Crystal record: Ag4Se3S (Pm)

Ag4Se3S was modelled from AuSe (C2/m) by replacing Au by Ag, then replacing 25% of the Se by S in an ordered pattern.

How was it computed?
Our DFT code relaxed the cell in r2SCAN, with our DFT code's soft PAW datasets, plane waves to 500 eV, Gaussian smearing of 0.1 eV. A copy was also relaxed with PBEsol (our DFT code), the machine-learned potential PET-OMat-S and r2SCAN-L (VASP).

Computing times, on virtual CPUs of a shared AMD EPYC server
Method | k-points | One run
r2SCAN (our DFT code) | 10×6×6 | 4.2 min on 1 CPU
PBEsol (our DFT code) | 10×6×6 | 2.5 min on 1 CPU
r2SCAN (our DFT code, second run) | 10×6×6 | 92 s on 2 CPUs
r2SCAN-L (VASP) | 10×6×6 | not given
PET-OMat-S | n/a | under 1 s on 1 CPU
One run is the wall time to compute the 8-atom cell from scratch, at fixed geometry with those k-points, plus any analysis of its bands, orbitals and charges, which differs between methods.

A machine-learned potential finds that this structure, once disturbed, distorts and gains at least 16 meV per atom. The formation energy's elemental references include the S8 molecule. r2SCAN-L is an orbital-free form of r2SCAN, which takes the density's Laplacian in place of the kinetic energy density. The density of states is a broadened average over interpolated bands, and can be 20% or more from the value at the Fermi level itself.

Where are the atoms?
The crystal is monoclinic (Pm). Its primitive cell in POSCAR format:
Ag4Se3S
1.0
0 3.7609 0
6.7537 0 0.2059
-2.6943 0 -6.8206
S Se Ag
1 3 4
Direct
0 0.7506 0.1796
0.5 0.7542 0.6887
0 0.2517 0.8199
0.5 0.2468 0.3098
0 0.9952 0.0029
0.5 0.9912 0.4903
0 0.5001 0.4999
0.5 0.5102 0.0089

What does the calculation predict?
Property | r2SCAN | PBEsol | PET-OMat-S | r2SCAN-L
Formation energy (eV/atom) | −0.066 | −0.016 | −0.021 | −0.068
Volume per atom (Å³) | 21.39 | 20.32 | 22.18 | 21.76
Density of states within 0.4 eV of E_F (states/eV per atom) | 0.36 | 0.39 | n/a | 0.41

It has no band gap in r2SCAN, and the states at the Fermi level are mainly Se p and Ag d.

What is known of its stability?
At 0 K, r2SCAN finds no imaginary vibration at the zone centre, though PBEsol finds it unstable against strain.